Relaxed structures from a DFT study of Si on O's site in PbTiO3 (P4mm)

They can include metastable forms and reference structures, such as a clean host or a free molecule. Learned potentials proposed many of the starting structures, and made any amorphous part.

A periodic cell (O35Pb12SiTi12, charge -1, atomic moments summing to 0.6 μB), relaxed in r2SCAN:
60
Lattice="7.6846 -3.8423 4.4826 3.8423 7.6846 -4.4826 -3.8423 7.6846 4.4826" pbc="T T T"
O 3.891 5.683 -2.698
Ti 5.697 5.42 -2.045
O 1.987 1.966 -0.728
O 1.954 5.742 -0.608
O 1.965 9.599 -0.623
O 5.709 5.551 -0.262
Pb 0.002 3.849 0.016
Pb 0.007 7.704 -0.006
Pb 3.918 7.704 0.038
Pb 0.129 -0.026 0.099
Pb 7.658 7.657 0.09
Pb 3.801 3.793 0.165
Pb 7.732 3.787 0.158
Pb 3.804 11.596 0.153
O 1.866 3.969 1.604
O 0.025 5.833 1.584
O 1.981 7.693 1.592
O 5.769 7.68 1.623
O 0.015 9.571 1.571
O 1.877 11.399 1.569
O 5.628 0.003 1.687
O 7.703 1.858 1.694
O 9.683 3.817 1.681
O 7.743 5.764 1.687
O 3.845 9.629 1.745
Si 2.344 -0.024 1.814
O 0.066 1.948 1.77
O 5.879 3.817 1.794
O 3.841 5.726 1.755
O 3.835 2.181 1.979
O 3.83 13.179 2.021
Ti 9.64 1.909 2.122
Ti 5.769 5.733 2.082
Ti 1.921 5.824 2.111
Ti 9.652 5.767 2.102
Ti 1.933 9.561 2.112
Ti 5.783 9.638 2.083
Ti 5.71 1.894 2.198
Ti 1.86 2.232 2.415
O -1.849 5.751 3.746
O 1.838 5.766 3.887
O 5.811 5.828 3.862
O 1.877 9.646 3.888
O 5.83 9.579 3.858
O 5.891 -1.89 3.963
O 5.832 1.846 3.962
Pb 0.028 7.7 4.107
O 1.845 2.114 4.191
Pb 7.67 7.669 4.469
Pb 3.824 3.904 4.599
Pb 3.831 7.712 4.58
O 5.842 -0.013 6.127
O 3.868 1.889 6.114
O 5.746 3.865 6.075
O 3.832 5.844 6.119
O 5.803 7.699 6.057
O 2.024 3.872 6.231
Ti 5.785 1.907 6.475
Ti 5.772 5.789 6.486
Ti 1.878 5.782 6.687

A periodic cell (O35Pb12SiTi12, charge +1, atomic moments summing to 0.6 μB), relaxed in r2SCAN:
60
Lattice="7.6846 -3.8423 4.4826 3.8423 7.6846 -4.4826 -3.8423 7.6846 4.4826" pbc="T T T"
O 3.815 5.458 -2.727
Ti 5.699 5.571 -2.295
O 1.952 2.048 -0.66
O 1.927 5.779 -0.629
O 1.976 9.512 -0.643
O 5.739 5.606 -0.521
Pb 0.084 3.866 0.047
Pb 7.665 3.82 0.068
Pb 3.84 3.896 0.08
Pb 3.801 7.629 0.114
Pb 7.745 7.644 0.108
Pb 0.005 7.676 0.077
Pb 3.793 11.568 0.094
O 7.711 1.936 1.638
O 9.753 3.796 1.555
O 5.823 7.632 1.647
O 1.996 11.443 1.644
O 5.744 0.049 1.693
Si 1.2 0.336 1.691
O 5.819 3.844 1.705
O 1.861 3.983 1.697
O 7.749 5.713 1.68
O 0.021 5.815 1.687
O 1.909 7.693 1.697
O 3.831 9.536 1.72
O 0.009 9.629 1.657
O 3.838 5.768 1.763
O 0.24 1.734 1.853
O 3.919 2.03 1.868
Ti 5.72 9.548 1.968
Ti 9.65 1.912 2.085
Ti 5.759 5.728 2.132
Ti 9.629 5.694 2.089
Ti 5.848 1.935 2.185
Ti 1.894 5.84 2.236
Ti 1.893 9.574 2.161
Ti 2.192 2.308 2.519
O 5.853 9.567 3.784
O 5.819 -1.917 3.852
O -1.901 5.686 3.868
O 5.79 5.757 3.896
O 1.852 9.627 3.921
O 5.893 1.906 3.951
O 1.832 5.824 4.001
O 1.993 2.004 4.272
Pb 7.637 7.643 4.475
Pb 3.826 7.706 4.551
Pb -0.094 7.812 4.618
Pb 3.925 3.898 4.66
O 3.805 5.765 6.144
O 5.679 7.674 6.056
O 5.907 -0.085 6.159
O 3.91 1.898 6.17
O 1.872 3.885 6.214
O 5.76 3.851 6.201
O -0.116 5.89 6.207
Ti 5.817 1.878 6.593
Ti 1.87 5.819 6.558
Ti 5.776 5.81 6.564
Pb 3.572 3.694 8.408

A periodic cell (O35Pb12SiTi12, charge +3, atomic moments summing to 0.8 μB), relaxed in r2SCAN:
60
Lattice="7.6846 -3.8423 4.4826 3.8423 7.6846 -4.4826 -3.8423 7.6846 4.4826" pbc="T T T"
O 3.83 5.761 -2.94
Ti 5.704 5.653 -2.509
O 5.652 5.792 -0.752
O 1.986 9.555 -0.685
O 2.007 5.816 -0.603
O 1.814 1.764 -0.489
Pb 3.803 7.624 0.001
Pb 7.577 3.821 0.084
Pb 3.893 3.925 0.106
Pb 0.002 3.961 0.063
Pb 7.728 7.622 0.101
Pb 0.011 7.669 0.097
Pb 3.784 11.533 0.089
Si 1.36 0.82 0.823
O 9.648 3.823 1.549
O 5.776 0.028 1.74
O 0.305 1.774 1.706
O 7.714 1.941 1.709
O 5.783 3.858 1.691
O 1.929 3.981 1.745
O 0.038 5.814 1.707
O 3.863 5.771 1.723
O 7.701 5.754 1.718
O 5.779 7.606 1.686
O 1.931 7.711 1.7
O -0.013 9.595 1.741
O 3.799 9.597 1.673
O 1.925 11.494 1.653
O 3.891 1.984 1.924
Ti 5.667 9.476 1.915
Ti 9.594 5.704 2.049
Ti 9.632 1.916 2.121
Ti 5.814 1.923 2.215
Ti 5.751 5.734 2.216
Ti 1.947 5.857 2.201
Ti 1.9 9.579 2.168
Ti 2.169 2.335 2.546
O 5.705 9.49 3.783
O 5.802 -1.915 3.929
O -1.862 5.664 3.923
O 1.919 9.602 3.932
O 5.879 1.911 3.979
O 5.77 5.756 3.991
O 1.891 5.87 3.978
Pb 7.125 11.13 4.011
O 1.955 1.884 4.286
Pb 0.239 7.612 4.533
Pb 7.642 7.586 4.502
Pb 3.891 7.709 4.603
Pb 3.903 3.862 4.718
O 5.899 -0.056 6.146
O 5.758 3.847 6.207
O 3.857 5.761 6.218
O -0.041 5.856 6.166
O 5.777 7.661 6.235
O 3.89 1.892 6.251
O 1.935 3.861 6.277
Ti 5.804 1.868 6.643
Ti 5.76 5.736 6.613
Ti 1.903 5.782 6.643

A periodic cell (O35Pb12SiTi12, charge +6), relaxed in r2SCAN:
60
Lattice="7.6846 -3.8423 4.4826 3.8423 7.6846 -4.4826 -3.8423 7.6846 4.4826" pbc="T T T"
O 3.901 5.983 -2.815
Ti 5.581 5.543 -2.243
O 1.941 1.934 -0.635
O 1.978 5.755 -0.642
O 1.95 9.595 -0.612
O 5.56 5.76 -0.489
Pb 7.797 3.978 -0.072
Pb 0.024 11.442 -0.015
Pb 3.747 11.401 0.036
Pb 3.709 3.964 0.054
Pb 0.071 7.665 0.075
Pb 3.766 7.658 0.129
Pb 7.619 7.665 0.424
O 0.002 1.804 1.641
O 7.752 1.895 1.634
O 9.546 3.861 1.581
O 7.658 5.771 1.62
O 5.631 3.854 1.689
O 5.782 7.679 1.702
O 3.472 -1.38 1.829
O 3.455 1.367 1.832
O 0.014 5.717 1.755
O 0.045 9.587 1.752
O 3.789 9.552 1.821
O 1.927 11.475 1.823
O 5.635 0.006 1.852
Ti 5.992 2.06 1.941
O 1.97 3.89 1.854
O 3.788 5.821 1.856
O 1.824 7.67 1.91
Ti 9.674 1.961 2.08
Ti 5.699 5.728 2.15
Ti 9.612 5.701 2.116
Ti 5.704 9.628 2.097
Ti 1.719 2.148 2.23
Ti 1.923 9.56 2.336
Si 4.105 -0.004 2.382
Ti 1.908 5.796 2.356
O 5.776 -2.049 3.667
O 5.829 1.976 3.736
O -1.912 5.758 3.887
O 5.833 5.772 3.917
Pb -0.158 7.717 3.865
O 5.808 9.659 3.863
O 1.691 1.913 3.978
O 1.793 5.83 4.136
O 1.815 9.54 4.115
Pb 7.574 0.096 4.433
Pb 4.053 3.696 4.442
Pb 4.045 7.712 4.406
O 5.736 -0.042 6.079
O 3.842 1.892 6.082
O 1.837 3.816 6.098
O 3.914 5.791 6.094
O 5.862 7.735 6.096
O 5.805 3.824 6.191
Ti 2.14 5.632 6.352
Ti 5.787 1.898 6.619
Ti 5.828 5.83 6.567
Pb 3.73 3.883 8.814

A periodic cell (O35Pb12SiTi12, charge +5, atomic moments summing to 0.6 μB), relaxed in r2SCAN:
60
Lattice="7.6846 -3.8423 4.4826 3.8423 7.6846 -4.4826 -3.8423 7.6846 4.4826" pbc="T T T"
O 3.958 6.081 -2.742
Ti 5.892 5.593 -2.359
Si 3.789 7.682 -2.382
O 1.97 1.883 -0.579
O 1.901 5.641 -0.584
O 5.842 5.684 -0.599
O 1.899 9.722 -0.579
Pb 7.652 3.817 0.015
Pb 3.879 3.888 0.028
Pb 7.679 7.725 0.048
Pb 3.918 11.477 0.04
Pb 0.033 7.672 0.062
Pb 3.904 7.669 0.325
O 5.855 0.026 1.645
O 3.861 9.596 1.646
O 0.128 1.601 1.747
O 3.818 1.742 1.735
O 7.715 1.971 1.722
O 5.718 3.808 1.695
O 7.704 5.699 1.725
O 0.042 5.783 1.702
O 3.853 5.767 1.67
O 1.977 7.682 1.682
O 5.765 7.659 1.676
O 0.049 9.578 1.671
O 1.921 11.517 1.707
O 1.915 3.852 1.769
O 9.831 3.847 1.925
Ti 9.507 1.815 2.147
Ti 5.766 1.908 2.143
Ti -1.827 9.627 2.137
Ti 1.928 9.584 2.132
Ti 5.785 9.605 2.136
Ti 2.054 2.094 2.185
Ti 5.776 5.7 2.152
Ti -1.845 5.757 2.17
Ti 1.923 5.787 2.165
Ti 9.504 5.873 2.155
O 5.791 -1.901 3.885
O 5.814 1.868 3.904
O 1.995 1.953 3.942
O -1.885 5.815 3.936
O 1.952 5.821 3.93
O 5.812 5.759 3.91
O 1.957 9.596 3.896
O 5.794 9.639 3.897
Pb 7.675 7.625 4.44
Pb 0.136 7.704 4.409
Pb 7.66 0.079 4.47
Pb 3.854 7.654 4.524
Pb 3.902 3.866 4.563
O 5.86 -0.008 6.19
O 5.76 3.841 6.237
O 1.938 3.875 6.227
O -0.016 5.935 6.178
O 5.886 7.701 6.162
O 3.876 1.928 6.253
O 3.891 5.749 6.25
Ti 1.921 5.841 6.599
Pb 3.868 3.916 8.105

A periodic cell (O35Pb12SiTi12, charge +6), relaxed in r2SCAN:
60
Lattice="7.6846 -3.8423 4.4826 3.8423 7.6846 -4.4826 -3.8423 7.6846 4.4826" pbc="T T T"
O 3.884 5.706 -2.741
Ti 5.781 5.78 -2.386
Ti 1.999 5.743 -2.296
O 5.847 5.744 -0.613
O 1.998 5.748 -0.53
O 1.862 9.439 -0.465
O 1.948 1.887 -0.422
Pb 4.059 3.984 -0.084
Pb 7.707 7.541 0.026
Pb 7.721 3.826 0.065
Pb 0.038 7.618 0.106
Pb 3.814 7.621 0.117
Pb 0.06 11.441 0.152
Pb 3.824 11.435 0.361
Ti 2.051 1.819 1.43
O 5.84 -0.037 1.739
O 3.842 1.991 1.685
O 9.673 3.821 1.743
O 5.867 3.86 1.662
O 3.897 5.647 1.729
O 7.745 5.839 1.727
O 3.878 9.544 1.74
O 1.982 11.472 1.743
O 1.906 0.039 1.787
O 7.742 1.833 1.813
O 1.92 7.601 1.805
O 5.744 7.642 1.751
O 0.029 9.544 1.814
O 0.031 2.112 1.874
O -1.651 3.807 1.927
O 1.726 3.768 1.94
O 0.047 5.477 1.938
Si 0.038 3.793 2.003
Ti 5.758 1.982 2.059
Ti 5.827 5.747 2.218
Ti 2.102 5.779 2.247
Ti 1.955 9.547 2.221
Ti -1.832 9.551 2.192
Ti 9.541 5.62 2.262
Ti 5.804 9.495 2.278
Pb 7.524 0.089 3.597
O 5.791 1.872 3.831
O 5.726 -1.889 3.856
O 5.813 5.655 3.986
O -2.007 5.809 4.047
O 2.085 5.78 4.019
O 1.991 9.581 3.989
O 5.834 9.566 4.039
Pb 0.239 7.487 4.457
Pb 7.572 11.376 4.495
Pb 3.95 3.833 4.602
Pb 3.93 7.662 4.565
O 0.03 5.712 6.095
O 1.929 3.726 6.188
O 3.863 1.805 6.257
O 5.831 3.773 6.258
O 3.91 5.678 6.295
O 5.774 7.6 6.345
Ti 1.954 5.665 6.574
Ti 5.666 1.959 6.776

A periodic cell (O35Pb12SiTi12, charge +4), relaxed in r2SCAN:
60
Lattice="7.6846 -3.8423 4.4826 3.8423 7.6846 -4.4826 -3.8423 7.6846 4.4826" pbc="T T T"
Pb 3.76 7.547 -4.363
O 3.801 5.756 -2.661
Ti 1.909 5.777 -2.208
Ti 5.758 5.792 -2.241
O 1.835 9.644 -0.596
O 5.778 5.78 -0.482
O 1.899 5.854 -0.426
O 1.899 1.796 -0.341
Pb 3.97 3.881 0.007
Pb 7.733 3.805 0.082
Pb 3.834 7.723 0.097
Pb 0.119 7.769 0.116
Pb 3.21 11.493 0.101
Pb -0.17 11.482 0.208
O 1.944 3.838 1.472
Ti 1.912 1.921 1.645
O -0.008 5.723 1.646
O 3.862 5.789 1.583
O 7.696 5.786 1.585
O 5.774 7.737 1.625
O 5.78 -0.107 1.678
O -0.006 1.912 1.726
O 3.843 1.862 1.66
O 7.707 1.856 1.704
O 5.749 3.829 1.693
O 9.564 3.822 1.75
O 1.934 -0.009 1.805
O 1.92 7.674 1.76
O 3.816 9.629 1.761
O 1.822 11.499 1.808
Ti 1.905 5.718 1.852
O -0.035 9.577 1.853
Ti 5.779 1.897 2.029
Ti 5.801 5.779 1.994
Ti 9.591 5.748 2.101
Ti 5.765 9.56 2.145
Ti 1.918 9.549 2.296
Ti -1.924 9.584 2.328
O 1.932 5.293 3.714
O 5.779 1.922 3.825
O 5.818 5.769 3.794
O 5.782 -2.072 3.856
O -1.969 5.685 3.923
O 5.795 9.621 3.899
Si 1.923 3.665 4.091
O 1.948 9.534 4.054
Pb 4.52 3.894 4.429
Pb 3.881 0.013 4.526
Pb 7.536 0.066 4.479
Pb 0.035 7.538 4.601
Pb 3.901 7.643 4.64
O 1.94 3.771 5.78
O 5.757 -0.011 6.114
O 3.854 1.935 6.155
O 5.831 3.832 6.237
O -0.018 5.66 6.192
O 3.897 5.666 6.207
O 5.736 7.641 6.349
Ti 5.719 1.885 6.625
Ti 1.95 5.712 6.595

A periodic cell (O68Pb23SiTi23, charge -2), relaxed in r2SCAN:
115
Lattice="-11.5269 3.8423 0 0 -11.5269 4.4826 -3.8423 7.6846 8.9651" pbc="T T T"
O -9.601 3.812 1.464
O -3.837 -1.923 1.636
O -5.754 0.015 1.639
O -9.605 0.024 1.664
O -1.914 0.001 1.659
O -11.528 1.927 1.676
O -7.672 1.936 1.662
O -3.827 1.936 1.667
Ti -5.754 -1.91 2.05
Ti -9.614 -1.893 2.092
Ti -1.921 -1.925 2.089
Ti -5.745 1.929 2.103
Ti -1.899 1.933 2.055
Ti -9.599 1.955 2.065
O -5.72 -5.783 3.832
O -1.969 -1.975 3.846
O -9.602 -1.856 3.849
O -5.741 -1.89 3.819
O -1.798 1.928 3.824
O -9.6 2.047 3.834
O -9.612 -5.762 3.855
O -1.952 -5.73 3.866
O -5.708 1.872 3.859
Si -9.615 5.752 4.015
Pb -7.63 -7.723 4.476
Pb -11.581 -3.761 4.473
Pb -7.622 -3.768 4.46
Pb -3.826 -3.812 4.542
Pb -7.711 3.848 4.539
Pb -11.52 3.853 4.539
Pb -3.847 -7.664 4.56
Pb -7.676 0.047 4.586
Pb -3.816 0.016 4.584
Pb -11.528 0.052 4.597
Pb -3.847 3.828 4.632
O -11.567 -5.736 5.941
O -7.636 -5.742 5.931
O -9.602 -3.782 5.923
O -5.764 -7.673 6.149
O -1.922 -7.655 6.138
O -3.86 -5.745 6.142
O -5.773 -3.82 6.123
O -1.944 -3.833 6.131
O -11.547 -1.902 6.128
O -7.67 -1.903 6.117
O -3.839 -1.935 6.137
O -9.607 -0.007 6.14
O -5.734 -0.003 6.123
O -3.842 1.902 6.149
Ti -9.603 -5.75 6.181
O -13.51 7.668 6.23
O -11.53 1.856 6.274
O -7.682 1.851 6.268
O -13.497 3.835 6.275
O -5.706 3.83 6.256
O -9.602 3.786 6.422
O -11.572 5.756 6.418
O -7.65 5.753 6.406
O -9.609 7.712 6.405
Ti -9.608 -1.93 6.536
Ti -5.787 -5.748 6.553
Ti -1.948 -5.737 6.602
Ti -5.747 -1.906 6.598
Ti -5.765 1.919 6.644
Ti -1.917 -1.911 6.658
Ti -9.607 1.913 6.723
Ti -9.616 5.75 6.692
Ti -13.446 5.757 6.712
Ti -5.781 5.752 6.696
O -5.892 -5.754 8.319
O -9.609 -2.036 8.301
O -1.986 -5.703 8.357
O -5.723 -1.866 8.353
O -13.486 1.879 8.418
O -5.731 1.877 8.402
O -13.486 9.574 8.376
O -9.609 1.838 8.489
O -5.71 5.745 8.465
O -13.516 5.78 8.481
O -9.609 5.761 8.514
Pb -11.518 -3.87 8.996
Pb -7.704 -3.876 9.004
Pb -3.841 3.842 9.05
Pb -7.702 3.853 9.03
Pb -3.894 7.646 8.965
Pb -11.513 7.676 9.04
Pb -7.7 7.683 9.031
Pb -3.874 -3.865 9.09
Pb -11.536 -0.04 9.089
Pb -7.689 -0.036 9.071
Pb -3.858 -0.012 9.068
Pb -11.524 3.851 9.058
O -3.851 -5.761 10.625
O -3.854 -1.903 10.647
O -13.481 -0.005 10.639
O -9.606 -0.018 10.633
O -5.761 0.005 10.645
O -11.538 1.9 10.63
O -7.68 1.909 10.603
O -13.443 3.848 10.646
O -9.612 3.834 10.621
O -5.772 3.837 10.616
O -11.532 5.773 10.623
O -5.722 -3.847 10.749
O -11.533 -1.875 10.738
O -7.695 -1.876 10.709
O -3.852 1.929 10.662
Ti -9.599 1.901 11.038
Ti -13.452 -1.948 11.103
Ti -5.792 -1.931 11.11
Ti -13.461 1.921 11.06
Ti -5.775 1.934 11.067
Ti -9.605 -1.949 11.171
O -9.584 -1.87 12.941
O -5.803 -1.893 12.866

A periodic cell (O68Pb23SiTi23, atomic moments summing to 1.2 μB), relaxed in r2SCAN:
115
Lattice="-11.5269 3.8423 0 0 -11.5269 4.4826 -3.8423 7.6846 8.9651" pbc="T T T"
O -9.605 3.827 1.495
O -3.829 -1.913 1.681
O -9.609 0.023 1.676
O -5.758 0.021 1.68
O -1.912 0.005 1.664
O -11.528 1.935 1.675
O -7.673 1.939 1.663
O -3.833 1.936 1.699
Ti -9.611 -1.894 2.107
Ti -5.751 -1.907 2.083
Ti -1.914 -1.91 2.125
Ti -5.754 1.936 2.13
Ti -1.9 1.932 2.085
Ti -9.6 1.955 2.089
O -1.822 1.924 3.849
O -9.61 -5.759 3.867
O -5.72 -5.774 3.859
O -1.941 -5.74 3.882
O -9.607 -1.868 3.865
O -5.75 -1.895 3.854
O -1.909 -1.898 3.891
O -5.772 1.938 3.894
O -9.601 2.024 3.853
Si -9.614 5.749 3.954
Pb -7.6 -7.756 4.483
Pb -11.604 -3.742 4.482
Pb -7.598 -3.745 4.462
Pb -3.844 -7.671 4.579
Pb -3.829 -3.832 4.565
Pb -11.52 0.032 4.592
Pb -7.691 0.024 4.577
Pb -3.84 0.005 4.583
Pb -11.579 3.807 4.644
Pb -7.662 3.788 4.635
Pb -3.85 3.833 4.598
Ti -9.605 -5.752 6.037
O -11.553 -5.744 5.978
O -7.652 -5.748 5.967
O -9.601 -3.798 5.959
O -5.763 -7.676 6.145
O -1.918 -7.661 6.143
O -5.766 -3.824 6.125
O -11.541 -1.905 6.13
O -7.674 -1.906 6.123
O -3.849 -5.746 6.164
O -1.929 -3.834 6.166
O -3.843 -1.919 6.163
O -9.608 0 6.157
O -5.751 -0.001 6.155
O -11.532 1.907 6.22
O -7.684 1.896 6.21
O -3.842 1.918 6.164
O -13.471 3.841 6.216
O -5.749 3.833 6.193
O -13.471 7.674 6.18
O -9.607 7.703 6.345
O -9.601 3.806 6.379
O -11.561 5.761 6.372
O -7.662 5.76 6.352
Ti -5.788 -5.751 6.569
Ti -1.931 -5.753 6.615
Ti -9.608 -1.937 6.56
Ti -5.761 -1.918 6.609
Ti -5.753 1.907 6.642
Ti -1.935 -1.927 6.656
Ti -9.609 1.914 6.699
Ti -13.452 5.763 6.693
Ti -9.613 5.751 6.712
Ti -5.782 5.75 6.669
O -5.864 -5.759 8.331
O -9.609 -2.015 8.322
O -13.446 -1.93 8.378
O -5.778 -1.937 8.369
O -13.472 1.896 8.413
O -5.748 1.899 8.398
O -5.723 5.75 8.433
O -13.475 9.581 8.368
O -9.609 1.852 8.459
O -13.509 5.773 8.455
O -9.603 5.769 8.52
Pb -3.929 7.615 8.973
Pb -3.859 -3.858 9.073
Pb -11.566 -3.816 9.11
Pb -7.651 -3.824 9.102
Pb -11.521 -0.016 9.075
Pb -7.689 -0.009 9.067
Pb -3.849 0 9.076
Pb -3.842 3.843 9.069
Pb -11.515 3.858 9.068
Pb -7.696 3.862 9.06
Pb -11.516 7.676 9.061
Pb -7.707 7.691 9.06
O -3.854 -5.769 10.634
O -3.85 -1.923 10.641
O -13.467 -0.004 10.639
O -9.604 -0.02 10.644
O -11.534 1.906 10.641
O -7.681 1.913 10.619
O -13.451 3.844 10.646
O -9.608 3.837 10.648
O -11.531 5.771 10.647
O -5.751 -3.85 10.679
O -11.53 -1.91 10.683
O -7.688 -1.916 10.654
O -5.764 0.002 10.653
O -3.855 1.922 10.66
O -5.767 3.85 10.653
Ti -13.464 -1.926 11.1
Ti -9.598 -1.942 11.146
Ti -5.769 -1.915 11.103
Ti -13.451 1.925 11.061
Ti -9.596 1.91 11.066
Ti -5.777 1.94 11.082
O -9.585 -1.884 12.912
O -5.797 -1.908 12.854

A periodic cell (O68Pb23SiTi23, charge +2), relaxed in r2SCAN:
115
Lattice="-11.5269 3.8423 0 0 -11.5269 4.4826 -3.8423 7.6846 8.9651" pbc="T T T"
O -9.663 3.672 1.531
O -1.978 -0.042 1.631
O -11.579 1.859 1.638
O -3.862 -1.943 1.696
O -9.616 -0.05 1.678
O -5.767 -0.005 1.708
O -7.712 1.892 1.67
O -3.908 1.942 1.676
Ti -5.771 -1.927 2.149
Ti -9.651 1.826 2.111
Ti -2.013 1.909 2.096
Ti -9.609 -1.954 2.173
Ti -1.951 -1.951 2.157
Ti -5.815 1.917 2.15
O -1.903 -5.789 3.946
O -9.5 -5.656 3.862
O -5.838 -5.743 3.936
O -9.606 -1.977 3.937
O -5.779 -1.949 3.917
O -1.902 -1.912 3.916
O -9.648 1.902 3.872
O -5.817 1.926 3.908
O -1.95 1.889 3.858
O -1.932 -9.51 3.995
Pb -7.574 -7.858 4.49
Pb -7.605 -3.756 4.527
Pb -11.693 -3.67 4.542
Pb -3.882 -7.649 4.615
Pb -3.843 -3.83 4.627
Pb -11.53 0.039 4.613
Pb -7.691 0.006 4.581
Pb -3.834 0.004 4.571
Pb -11.543 3.839 4.56
Pb -7.681 3.8 4.569
Pb -3.833 3.831 4.559
Ti -9.951 -6.103 5.704
O -11.685 -5.796 6.057
O -5.766 0.012 6.141
O -7.694 1.933 6.125
O -5.792 3.829 6.118
O -13.419 3.855 6.129
O -9.581 3.892 6.13
O -11.476 5.802 6.111
O -13.425 7.677 6.084
O -5.838 -7.653 6.197
O -1.959 -7.658 6.194
O -3.858 -5.74 6.23
O -5.768 -3.828 6.199
O -1.907 -3.83 6.205
O -11.517 -1.941 6.218
O -7.685 -1.902 6.189
O -3.826 -1.902 6.163
O -9.618 0.021 6.186
O -3.84 1.933 6.161
O -11.523 1.96 6.152
O -7.675 5.814 6.161
O -7.759 -5.666 6.34
O -9.541 -3.882 6.32
Ti -5.752 -1.895 6.622
Ti -1.921 -1.905 6.634
Ti -5.764 1.909 6.599
Ti -9.605 1.954 6.607
Ti -5.79 5.722 6.567
Ti -13.434 5.769 6.571
Ti -5.754 -5.739 6.685
Ti -1.93 -5.744 6.672
Ti -9.589 -1.867 6.66
Ti -9.586 5.799 6.65
Si -8.927 -5.036 7.455
O -13.426 5.788 8.325
O -13.447 9.529 8.331
O -5.745 -5.711 8.445
O -13.451 -1.91 8.428
O -9.556 -1.856 8.418
O -5.703 -1.838 8.378
O -13.458 1.948 8.396
O -9.588 1.943 8.361
O -5.783 1.917 8.362
O -5.776 5.677 8.352
O -9.602 5.768 8.408
Pb -4.128 7.379 8.841
Pb -3.862 3.747 9.049
Pb -11.523 3.855 9.049
Pb -11.528 -3.802 9.066
Pb -3.834 -3.82 9.112
Pb -11.505 0.019 9.062
Pb -7.684 0.046 9.106
Pb -3.86 0.005 9.06
Pb -7.701 3.826 9.081
Pb -11.563 7.63 9.056
Pb -7.766 7.668 9.083
Pb -7.511 -3.636 9.245
O -11.521 -1.926 10.625
O -11.524 1.943 10.608
O -13.434 3.858 10.608
O -3.846 -5.784 10.653
O -9.55 -3.8 10.693
O -3.822 -1.87 10.691
O -13.446 0.017 10.663
O -9.652 0.022 10.682
O -5.731 0.031 10.688
O -7.7 1.905 10.701
O -3.849 1.924 10.687
O -9.619 3.839 10.668
O -5.8 3.818 10.677
O -11.532 5.758 10.675
O -7.672 -1.802 10.824
O -5.666 -3.81 10.853
Ti -13.432 1.947 11.04
Ti -13.452 -1.932 11.06
Ti -9.61 -1.896 11.125
Ti -9.627 1.938 11.137
Ti -5.777 1.931 11.135
Ti -5.735 -1.856 11.214
O -9.699 -1.873 12.9

A periodic cell (O68Pb23SiTi23, charge +4), relaxed in r2SCAN:
115
Lattice="-11.5269 3.8423 0 0 -11.5269 4.4826 -3.8423 7.6846 8.9651" pbc="T T T"
O -1.932 0.003 1.644
O -11.535 1.929 1.636
O -3.854 1.931 1.64
O -7.706 1.951 1.614
O -9.624 3.874 1.599
O -3.845 -1.923 1.696
O -9.605 0.015 1.663
O -5.781 0.014 1.663
Ti -9.609 -1.888 2.122
Ti -5.759 -1.888 2.109
Ti -1.913 -1.902 2.116
Ti -5.785 1.945 2.065
Ti -1.975 1.93 2.115
Ti -9.615 1.953 2.085
O -5.81 1.968 3.832
O -1.875 -5.75 3.875
O -9.594 -1.887 3.889
O -5.783 -1.878 3.878
O -1.886 -1.878 3.885
O -1.963 1.927 3.875
O -9.593 1.953 3.852
O -9.678 -5.756 3.965
O -5.698 -5.738 4.007
Pb -7.657 -7.872 4.402
Pb -11.65 -3.642 4.447
Pb -7.625 -3.622 4.407
Pb -3.739 -7.799 4.454
Pb -3.69 -3.673 4.48
Pb -7.68 -0.002 4.581
Pb -3.842 0.034 4.572
Pb -11.48 0.056 4.577
Pb -11.559 3.817 4.602
Pb -3.86 3.797 4.562
Pb -7.708 3.534 4.729
Ti -9.811 -5.756 5.868
O -5.748 -7.687 5.982
O -7.687 -5.754 5.965
O -5.728 -3.811 6.014
O -1.915 -7.669 6.126
O -11.584 -5.756 6.148
O -3.768 -5.75 6.148
Ti -5.565 -5.74 6.083
O -9.612 -3.855 6.103
O -11.505 -1.916 6.14
O -7.675 -1.928 6.132
O -13.42 3.849 6.149
O -13.449 7.675 6.097
O -1.898 -3.822 6.174
O -3.815 -1.898 6.162
O -9.617 -0.002 6.198
O -5.753 0.004 6.181
O -11.522 1.945 6.18
O -7.688 1.87 6.25
O -3.836 1.931 6.168
O -9.588 3.83 6.206
O -5.794 3.814 6.17
O -11.481 5.773 6.15
O -7.702 5.754 6.164
Ti -1.85 -5.747 6.627
Ti -9.585 -1.938 6.607
Ti -5.742 -1.917 6.595
Ti -5.826 5.736 6.62
Ti -13.419 5.758 6.6
Ti -1.919 -1.915 6.657
Ti -9.646 1.891 6.699
Ti -5.721 1.893 6.679
Ti -9.585 5.75 6.691
Si -7.788 -5.777 7.616
O -6.17 -5.772 7.965
O -13.491 9.589 8.313
O -9.582 -1.95 8.373
O -5.777 -1.954 8.358
O -13.392 -1.937 8.386
O -13.448 1.915 8.419
O -5.74 1.896 8.435
O -9.6 5.748 8.45
O -13.432 5.764 8.36
O -5.779 5.755 8.384
O -9.646 1.897 8.454
Pb -4.007 7.516 8.921
Pb -3.829 3.819 9.045
Pb -11.553 7.647 9.036
Pb -11.557 -3.823 9.058
Pb -3.845 -3.826 9.055
Pb -11.524 0.01 9.081
Pb -3.828 0.007 9.057
Pb -7.686 0.062 9.083
Pb -11.522 3.841 9.094
Pb -7.697 3.844 9.096
Pb -7.721 7.665 9.052
Pb -7.7 -3.556 9.199
O -3.903 -5.774 10.593
O -5.785 -3.844 10.644
O -11.543 -1.937 10.639
O -3.827 -1.941 10.638
O -13.473 0.013 10.64
O -3.835 1.922 10.645
O -9.581 -3.847 10.654
O -7.692 -1.867 10.697
O -9.633 0.015 10.722
O -5.745 0.001 10.662
O -7.704 1.912 10.683
O -13.46 3.824 10.678
O -9.617 3.825 10.705
O -5.772 3.854 10.657
O -11.535 5.753 10.656
O -11.543 1.916 10.753
Ti -13.498 -1.932 11.034
Ti -9.652 -1.913 11.106
Ti -5.715 -1.908 11.101
Ti -13.443 1.933 11.094
Ti -5.752 1.947 11.072
Ti -9.592 1.934 11.167
O -9.653 -1.941 12.864
O -5.742 -1.907 12.857
